Relaxed structures: LiMnPO4

A uniaxial stress strained LiMnPO4 along [001]. Positive strain is tensile. The atoms and the rest of the lattice relaxed, so that the only stress is the imposed one.

LiMnPO4 (Pnma), spin-polarized, not the ground state, relaxed in PBEsol (VASP):
{"group": "Pnma", "cell": {"a": 10.387, "b": 6.078, "c": 4.719}, "sites": [["Li", "4a", 0, 0, 0], ["Mn", "4c", 0.2193, 0.75, 0.4736], ["O", "4c", 0.0464, 0.75, 0.7108], ["O", "4c", 0.0949, 0.25, 0.7394], ["O", "8d", 0.1624, 0.0472, 0.2808], ["P", "4c", 0.0918, 0.25, 0.4144]]}

LiMnPO4 (Pnma), -3% uniaxial strain along [001], spin-polarized, not the ground state, relaxed in PBEsol (VASP):
{"group": "Pnma", "cell": {"a": 10.486, "b": 6.11, "c": 4.578}, "sites": [["Li", "4a", 0, 0, 0], ["Mn", "4c", 0.218, 0.75, 0.4731], ["O", "4c", 0.0455, 0.75, 0.7119], ["O", "4c", 0.0944, 0.25, 0.7492], ["O", "8d", 0.1618, 0.0478, 0.2806], ["P", "4c", 0.0916, 0.25, 0.4152]]}

LiMnPO4 (Pnma), -1.5% uniaxial strain along [001], spin-polarized, not the ground state, relaxed in PBEsol (VASP):
{"group": "Pnma", "cell": {"a": 10.436, "b": 6.093, "c": 4.649}, "sites": [["Li", "4a", 0, 0, 0], ["Mn", "4c", 0.2187, 0.75, 0.4734], ["O", "4c", 0.046, 0.75, 0.7113], ["O", "4c", 0.0946, 0.25, 0.7443], ["O", "8d", 0.162, 0.0475, 0.2807], ["P", "4c", 0.0917, 0.25, 0.4149]]}

LiMnPO4 (Pnma), +1.5% uniaxial strain along [001], spin-polarized, not the ground state, relaxed in PBEsol (VASP):
{"group": "Pnma", "cell": {"a": 10.34, "b": 6.063, "c": 4.79}, "sites": [["Li", "4a", 0, 0, 0], ["Mn", "4c", 0.2199, 0.75, 0.4737], ["O", "4c", 0.0468, 0.75, 0.7101], ["O", "4c", 0.0953, 0.25, 0.7344], ["O", "8d", 0.1626, 0.0469, 0.2808], ["P", "4c", 0.092, 0.25, 0.4139]]}

LiMnPO4 (Pnma), +3% uniaxial strain along [001], spin-polarized, not the ground state, relaxed in PBEsol (VASP):
{"group": "Pnma", "cell": {"a": 10.293, "b": 6.051, "c": 4.861}, "sites": [["Li", "4a", 0, 0, 0], ["Mn", "4c", 0.2204, 0.75, 0.4735], ["O", "4c", 0.0472, 0.75, 0.7094], ["O", "4c", 0.0958, 0.25, 0.7292], ["O", "8d", 0.163, 0.0466, 0.2805], ["P", "4c", 0.0922, 0.25, 0.4131]]}

LiMnPO4 (Pnma), +3% uniaxial strain along [001], other dimensions held, spin-polarized, not the ground state, relaxed in PBEsol (VASP):
{"group": "Pnma", "cell": {"a": 10.387, "b": 6.078, "c": 4.861}, "sites": [["Li", "4a", 0, 0, 0], ["Mn", "4c", 0.2197, 0.75, 0.476], ["O", "4c", 0.0455, 0.75, 0.7067], ["O", "4c", 0.0969, 0.25, 0.7312], ["O", "8d", 0.1633, 0.0473, 0.2825], ["P", "4c", 0.093, 0.25, 0.4148]]}
